Relaxed structures: V2HfTa2C5

Films of V2HfTa2C5 with (010) faces were cut to different thicknesses. Each has the bulk's composition, and bare surfaces. Indices refer to the conventional cell of the ordered crystal (Immm). The in-plane lattice was held at the bulk's, and all atoms relaxed.

The (010) surface of V2HfTa2C5 (Immm), 4.4 Å film, relaxed in PBEsol (Quantum ESPRESSO):
20
Lattice="15.3413 0 0 0 3.0827 0 0 0 15.1916" pbc="T T F"
Hf 0 1.541 6.423
C 1.648 0 6.487
C 4.552 0 6.481
C 7.671 0 6.524
C 10.79 0 6.481
C 13.693 0 6.487
Ta 6.088 1.541 6.625
Ta 9.254 1.541 6.625
V 3.141 1.541 6.682
V 12.2 1.541 6.682
V 4.529 0 8.51
V 10.812 0 8.51
Ta 1.583 0 8.567
Ta 13.758 0 8.567
C 0 1.541 8.668
C 3.119 1.541 8.71
C 6.022 1.541 8.705
C 9.319 1.541 8.705
C 12.222 1.541 8.71
Hf 7.671 0 8.768

The (010) surface of V2HfTa2C5 (Immm), 6.6 Å film, relaxed in PBEsol (Quantum ESPRESSO):
30
Lattice="15.3413 0 0 0 3.0827 0 0 0 17.3833" pbc="T T F"
C 7.671 0 6.404
C 1.663 0 6.472
C 4.531 0 6.511
C 10.811 0 6.511
C 13.678 0 6.472
Hf 0 1.541 6.483
Ta 6.061 1.541 6.623
Ta 9.28 1.541 6.623
V 3.103 1.541 6.755
V 12.238 1.541 6.755
Ta 1.584 0 8.692
V 4.536 0 8.692
Hf 7.671 0 8.692
V 10.805 0 8.692
Ta 13.757 0 8.692
C 0 1.541 8.692
C 3.126 1.541 8.692
C 6.029 1.541 8.692
C 9.312 1.541 8.692
C 12.215 1.541 8.692
V 3.103 1.541 10.628
V 12.238 1.541 10.628
Ta 6.061 1.541 10.76
Ta 9.28 1.541 10.76
C 1.663 0 10.912
C 4.531 0 10.872
C 10.811 0 10.872
C 13.678 0 10.912
Hf 0 1.541 10.9
C 7.671 0 10.979

The (010) surface of V2HfTa2C5 (Immm), 8.8 Å film, relaxed in PBEsol (Quantum ESPRESSO):
40
Lattice="15.3413 0 0 0 3.0827 0 0 0 19.5749" pbc="T T F"
C 7.671 0 6.399
C 1.669 0 6.494
C 4.525 0 6.547
C 10.816 0 6.547
C 13.672 0 6.494
Hf 0 1.541 6.467
Ta 6.071 1.541 6.613
Ta 9.271 1.541 6.613
V 3.112 1.541 6.775
V 12.229 1.541 6.775
C 0 1.541 8.623
Ta 1.593 0 8.729
Hf 7.671 0 8.721
Ta 13.748 0 8.729
C 3.141 1.541 8.705
C 6.034 1.541 8.654
C 9.307 1.541 8.654
C 12.2 1.541 8.705
V 4.55 0 8.783
V 10.791 0 8.783
V 3.12 1.541 10.792
Ta 6.078 1.541 10.846
Ta 9.264 1.541 10.846
V 12.221 1.541 10.792
C 1.637 0 10.921
C 4.53 0 10.87
C 10.812 0 10.87
C 13.705 0 10.921
Hf 0 1.541 10.854
C 7.671 0 10.951
V 4.559 0 12.8
V 10.782 0 12.8
Ta 1.6 0 12.962
Ta 13.741 0 12.962
C 3.146 1.541 13.027
C 12.196 1.541 13.027
Hf 7.671 0 13.108
C 6.001 1.541 13.081
C 9.34 1.541 13.081
C 0 1.541 13.176
